Monoclinic Al5N2P2As from first principles

Al5N2P2As was derived from B5N2P2As (Cm; itself made from BN by substitution) by replacing B by Al.

The geometry is from PBE (VASP, 520 eV cutoff) under symmetry constraints. Values from the machine-learned potential MACE-MPA-0 follow a separate relaxation.

Computing times, on virtual CPUs of a shared server
Method | k-points | One run
PBE (VASP) | 7×6×7 | 2.9 min on 2 CPUs
LAK (VASP) | 7×6×7 | 12 min on 2 CPUs
MACE-MPA-0 | n/a | under 1 s on 1 CPU
One run is the wall time to compute the 10-atom cell from scratch, at fixed geometry with those k-points, plus any analysis of its bands, orbitals and charges, which differs between methods.

The formation energy's elemental references include orthorhombic P.

The crystal is monoclinic (Cm). Its primitive cell in POSCAR format:
Al5N2P2As
1.0
0 3.5854 0
1.3723 0 -4.8555
-9.4055 -1.7927 -0.0402
Al N P As
5 2 2 1
Direct
0.0231 0.9962 0.0462
0.3803 0.3288 0.7605
0.7953 0.8519 0.5906
0.1999 0.1523 0.3998
0.6014 0.6588 0.2027
0.2905 0.0375 0.5809
0.1087 0.8587 0.2174
0.5016 0.2597 0.0032
0.6986 0.4471 0.3972
0.9006 0.6589 0.8013

Formation energy (eV/atom): PBE gives −0.694, MACE-MPA-0 gives −0.746
Volume per atom (Å³): PBE gives 16.39, MACE-MPA-0 gives 16.27
Bulk modulus (GPa): MACE-MPA-0 gives 106

It has no band gap in PBE.

At 0 K, MACE-MPA-0 finds no imaginary vibration in a supercell of 80 atoms.